Crystal record: CuNi2IO6 (R3)

CuNi2IO6 was derived from AgNi2IO6 (R3) by replacing Ag by Cu.

The geometry is from PBEsol (our DFT code, 420 eV cutoff) under symmetry constraints. Values from the machine-learned potential PET-OMat-S follow a separate relaxation.

Computing times, on virtual CPUs of a shared Intel Xeon server
Method | k-points | One run
PBEsol (our DFT code) | 7×7×7 | 2.2 min on 2 CPUs
r2SCAN (our DFT code) | 7×7×7 | 5 min on 1 CPU
HSE06 (VASP) | 4×4×4 | not given
PET-OMat-S | n/a | under 1 s on 1 CPU
One run is the wall time to compute the 10-atom cell from scratch, at fixed geometry with those k-points, plus any analysis of its bands, orbitals and charges, which differs between methods.

PBEsol often misses the gap of magnetic compounds like this one. The formation energy's elemental references include the I2 molecule. Bulk CuNi2IO6 was computed with parallel spins. At its relaxed geometry under PBEsol, the lower of two antiparallel starts ends about 25 meV per magnetic atom higher, and no other order was tried.

The crystal is trigonal (R3). Its primitive cell in POSCAR format:
CuNi2IO6
1.0
0 3.008 -4.4279
2.605 -1.504 -4.4279
-2.605 -1.504 -4.4279
O Ni Cu I
6 2 1 1
Direct
0.1438 0.5717 0.9201
0.5717 0.9201 0.1438
0.9201 0.1438 0.5717
0.4182 0.0787 0.6619
0.0787 0.6619 0.4182
0.6619 0.4182 0.0787
0.7901 0.7901 0.7901
0.2754 0.2754 0.2754
0.9986 0.9986 0.9986
0.4891 0.4891 0.4891

Property | Method and value
Formation energy (eV/atom) | PBEsol gives −0.540
Spin moment per atom (μB) | PBEsol gives 0.20
Volume per atom (Å³) | PBEsol gives 10.41, PET-OMat-S gives 11.09
Bulk modulus (GPa) | PET-OMat-S gives 141

It has no band gap in PBEsol, and the states at the Fermi level are mainly O p, Cu d and Ni d. In VASP, PBEsol gives a formation energy of −0.590 eV/atom. r2SCAN in our DFT code disagrees on the spin moment per atom, giving 0.41 μB. The hybrid HSE06 in our DFT code has no result, as its electronic state failed the program's own checks. PBEsol+DMFT in the program w2dynamics has no result, as it moved more charge than its fixed density allows.

At 0 K, PBEsol finds almost no stiffness against one strain, though r2SCAN in our DFT code finds no imaginary vibration at the zone centre.